Relaxed structures: LuVO4

In LuVO4, one O atom in 24 was replaced by P or S. All runs used one cell of 36 atoms, in which the atoms and the lattice relaxed.

P substituting for O in LuVO4 (I41/amd), 1 in 24, spin-polarized, relaxed in HSE06:
36
Lattice="0 7.2218 0.0069 7.0344 0 0 3.5172 -3.6203 -9.3971" pbc="T T T"
V 7.034 0.342 -9.232
O 5.703 3.418 -8.86
O 8.366 3.418 -8.86
O 5.704 0.264 -8.205
O 8.365 0.264 -8.205
Lu 3.517 0.018 -7.82
V 7.034 3.604 -7.817
O 3.517 -2.29 -7.379
O 3.517 2.288 -7.336
O 7.034 -2.263 -6.772
O 7.034 2.344 -6.661
V 3.517 3.619 -6.289
Lu 7.034 0.029 -6.221
O 2.213 -0.002 -5.815
O 4.822 -0.002 -5.815
O 2.219 3.617 -5.186
O 4.816 3.617 -5.186
V 3.517 0.005 -4.743
Lu 7.034 3.615 -4.712
O 7.034 -1.323 -4.229
O 7.034 1.303 -4.207
O 3.517 -1.361 -3.718
O 3.517 1.296 -3.66
Lu 3.517 3.62 -3.195
V 7.034 -0.02 -3.142
O 1.299 3.587 -2.668
O 5.735 3.587 -2.668
O 1.303 -0.033 -2.05
O 5.732 -0.033 -2.05
Lu 3.517 -0.297 -1.741
V 7.034 3.591 -1.569
O 3.517 4.925 -1.271
P 3.517 2.081 -0.779
O 7.034 2.285 -0.47
O 7.034 4.915 -0.504
Lu 0 7.188 0.007

P substituting for O in LuVO4 (I41/amd), 1 in 24, spin-polarized, relaxed in PBEsol:
36
Lattice="0 7.1536 0.0136 7.0093 0 0 3.5046 -3.595 -9.351" pbc="T T T"
V 7.009 0.349 -9.185
O 5.666 3.363 -8.832
O 8.352 3.363 -8.832
O 5.667 0.272 -8.147
O 8.352 0.272 -8.147
Lu 3.505 0.009 -7.78
V 7.009 3.582 -7.787
O 3.505 -2.25 -7.35
O 3.505 2.243 -7.315
O 7.009 -2.222 -6.714
O 7.009 2.312 -6.624
V 3.505 3.577 -6.251
Lu 7.009 0.031 -6.197
O 2.19 0.002 -5.792
O 4.819 0.002 -5.792
O 2.197 3.565 -5.143
O 4.812 3.565 -5.143
V 3.505 0.006 -4.718
Lu 7.009 3.581 -4.688
O 7.009 -1.331 -4.217
O 7.009 1.315 -4.206
O 3.505 -1.381 -3.712
O 3.505 1.292 -3.594
Lu 3.505 3.555 -3.167
V 7.009 -0.014 -3.129
O 1.31 3.537 -2.66
O 5.699 3.537 -2.66
O 1.312 -0.022 -2.03
O 5.697 -0.022 -2.03
Lu 3.505 -0.287 -1.754
V 7.009 3.548 -1.558
O 3.505 4.866 -1.309
P 3.505 2.02 -0.691
O 7.009 4.887 -0.491
O 7.009 2.238 -0.445
Lu 7.009 7.12 0.008

P substituting for O in LuVO4 (I41/amd), 1 in 24, spin-polarized, relaxed in r2SCAN:
36
Lattice="0 7.1772 0.0122 7.0176 0 0 3.5088 -3.6048 -9.413" pbc="T T T"
V 7.018 0.352 -9.243
O 5.676 3.365 -8.878
O 8.359 3.365 -8.878
O 5.678 0.278 -8.206
O 8.357 0.278 -8.206
Lu 3.509 0.01 -7.832
V 7.018 3.584 -7.833
O 3.509 -2.263 -7.398
O 3.509 2.254 -7.351
O 7.018 -2.232 -6.774
O 7.018 2.321 -6.662
V 3.509 3.592 -6.294
Lu 7.018 0.031 -6.235
O 2.196 -0.004 -5.828
O 4.821 -0.004 -5.828
O 2.203 3.586 -5.183
O 4.814 3.586 -5.183
V 3.509 0.004 -4.752
Lu 7.018 3.593 -4.719
O 7.018 -1.331 -4.244
O 7.018 1.313 -4.222
O 3.509 -1.374 -3.73
O 3.509 1.297 -3.644
Lu 3.509 3.579 -3.194
V 7.018 -0.018 -3.149
O 1.307 3.557 -2.677
O 5.711 3.557 -2.677
O 1.31 -0.031 -2.047
O 5.708 -0.031 -2.047
Lu 3.509 -0.287 -1.762
V 7.018 3.563 -1.57
O 3.509 4.893 -1.296
P 3.509 2.048 -0.731
O 7.018 2.249 -0.461
O 7.018 4.896 -0.497
Lu 7.018 7.139 0.009

S substituting for O in LuVO4 (I41/amd), 1 in 24, relaxed in HSE06:
36
Lattice="0 7.2097 0.0122 7.0281 0 0 3.5141 -3.621 -9.3885" pbc="T T T"
V 7.028 0.23 -9.23
O 5.71 3.429 -8.862
O 8.347 3.429 -8.862
O 5.717 0.209 -8.179
O 8.339 0.209 -8.179
Lu 3.514 0.005 -7.81
V 7.028 3.581 -7.801
O 3.514 -2.292 -7.387
O 3.514 2.275 -7.329
O 7.028 -2.26 -6.792
O 7.028 2.325 -6.645
V 3.514 3.608 -6.29
Lu 7.028 0.032 -6.202
O 2.215 -0.022 -5.791
O 4.814 -0.022 -5.791
O 2.218 3.618 -5.186
O 4.81 3.618 -5.186
V 3.514 -0.01 -4.712
Lu 7.028 3.614 -4.693
O 7.028 -1.317 -4.243
O 7.028 1.308 -4.184
O 3.514 1.304 -3.669
O 3.514 -1.355 -3.647
Lu 3.514 3.62 -3.211
V 7.028 -0.028 -3.137
O 1.294 3.622 -2.679
O 5.734 3.622 -2.679
O 1.301 -0.056 -2.047
O 5.727 -0.056 -2.047
Lu 3.514 -0.276 -1.656
V 7.028 3.602 -1.571
O 3.514 4.912 -1.164
S 3.514 2.125 -0.94
O 7.028 2.287 -0.49
O 7.028 4.909 -0.483
Lu 7.028 7.193 -0.003

S substituting for O in LuVO4 (I41/amd), 1 in 24, relaxed in PBEsol:
36
Lattice="0 7.1611 0.0078 6.9984 0 0 3.4992 -3.5909 -9.3322" pbc="T T T"
V 6.998 0.254 -9.18
O 5.671 3.397 -8.832
O 8.326 3.397 -8.832
O 5.676 0.231 -8.12
O 8.32 0.231 -8.12
Lu 3.499 0.007 -7.765
V 6.998 3.566 -7.764
O 3.499 -2.253 -7.353
O 3.499 2.246 -7.304
O 6.998 -2.218 -6.74
O 6.998 2.302 -6.6
V 3.499 3.586 -6.254
Lu 6.998 0.037 -6.175
O 2.19 -0.012 -5.766
O 4.808 -0.012 -5.766
O 2.193 3.588 -5.144
O 4.805 3.588 -5.144
V 3.499 -0.002 -4.683
Lu 6.998 3.592 -4.667
O 6.998 -1.324 -4.232
O 6.998 1.325 -4.178
O 3.499 -1.366 -3.634
O 3.499 1.311 -3.605
Lu 3.499 3.584 -3.185
V 6.998 -0.021 -3.123
O 1.304 3.588 -2.673
O 5.694 3.588 -2.673
O 1.31 -0.047 -2.025
O 5.688 -0.047 -2.025
Lu 3.499 -0.268 -1.659
V 6.998 3.573 -1.561
O 3.499 4.878 -1.212
S 3.499 2.092 -0.901
O 6.998 2.252 -0.465
O 6.998 4.895 -0.473
Lu 6.998 7.143 -0.009

S substituting for O in LuVO4 (I41/amd), 1 in 24, relaxed in r2SCAN:
36
Lattice="0 7.176 0.0103 7.0083 0 0 3.5042 -3.6016 -9.3979" pbc="T T T"
V 7.008 0.25 -9.24
O 5.682 3.394 -8.882
O 8.335 3.394 -8.882
O 5.689 0.23 -8.179
O 8.328 0.23 -8.179
Lu 3.504 0.004 -7.819
V 7.008 3.567 -7.813
O 3.504 -2.266 -7.404
O 3.504 2.25 -7.343
O 7.008 -2.227 -6.798
O 7.008 2.308 -6.642
V 3.504 3.593 -6.297
Lu 7.008 0.036 -6.215
O 2.197 -0.02 -5.803
O 4.811 -0.02 -5.803
O 2.2 3.6 -5.184
O 4.808 3.6 -5.184
V 3.504 -0.006 -4.718
Lu 7.008 3.599 -4.698
O 7.008 -1.323 -4.258
O 7.008 1.321 -4.198
O 3.504 -1.362 -3.655
O 3.504 1.312 -3.652
Lu 3.504 3.594 -3.211
V 7.008 -0.025 -3.143
O 1.302 3.602 -2.689
O 5.707 3.602 -2.689
O 1.308 -0.054 -2.044
O 5.7 -0.054 -2.044
Lu 3.504 -0.27 -1.67
V 7.008 3.582 -1.573
O 3.504 4.891 -1.199
S 3.504 2.104 -0.912
O 7.008 2.259 -0.48
O 7.008 4.898 -0.478
Lu 7.008 7.156 -0.006
